Relaxed structures: GeSiO4

In GeSiO4, one Si atom in 5 was replaced by Al, In or Sb. All runs used one cell of 30 atoms, in which the atoms and the lattice relaxed.

Al substituting for Si in GeSiO4 (I-4), 1 in 5, spin-polarized, relaxed in PBE (GPAW):
{"group": "I-4", "cell": {"a": 11.36, "c": 7.636}, "sites": [["Al", "2c", 0, 0.5, 0.25], ["Ge", "2b", 0, 0, 0.5], ["Ge", "8g", 0.1008, 0.2944, 0.9908], ["O", "8g", 0.003, 0.6263, 0.1156], ["O", "8g", 0.027, 0.1918, 0.8545], ["O", "8g", 0.0757, 0.1062, 0.3723], ["O", "8g", 0.1, 0.6822, 0.6295], ["O", "8g", 0.2009, 0.2151, 0.1242], ["Si", "8g", 0.0989, 0.8035, 0.7471]]}

In substituting for Si in GeSiO4 (I-4), 1 in 5, spin-polarized, relaxed in PBE (GPAW):
{"group": "I-4", "cell": {"a": 11.525, "c": 7.582}, "sites": [["Ge", "2b", 0, 0, 0.5], ["Ge", "8g", 0.1045, 0.2847, 0.9876], ["In", "2c", 0, 0.5, 0.25], ["O", "8g", 0.0078, 0.6526, 0.1135], ["O", "8g", 0.0356, 0.1932, 0.8304], ["O", "8g", 0.0751, 0.1058, 0.3738], ["O", "8g", 0.1036, 0.6865, 0.6154], ["O", "8g", 0.2009, 0.7973, 0.8847], ["Si", "8g", 0.0947, 0.8034, 0.7399]]}

Sb substituting for Si in GeSiO4 (I-4), 1 in 5, spin-polarized, relaxed in PBE (GPAW):
{"group": "I-4", "cell": {"a": 11.507, "c": 7.595}, "sites": [["Ge", "2b", 0, 0, 0.5], ["Ge", "8g", 0.1047, 0.2851, 0.9859], ["O", "8g", 0.0069, 0.6477, 0.1127], ["O", "8g", 0.0347, 0.1919, 0.8328], ["O", "8g", 0.0749, 0.1063, 0.374], ["O", "8g", 0.1033, 0.6862, 0.618], ["O", "8g", 0.2023, 0.2026, 0.116], ["Sb", "2c", 0, 0.5, 0.25], ["Si", "8g", 0.0953, 0.8041, 0.741]]}
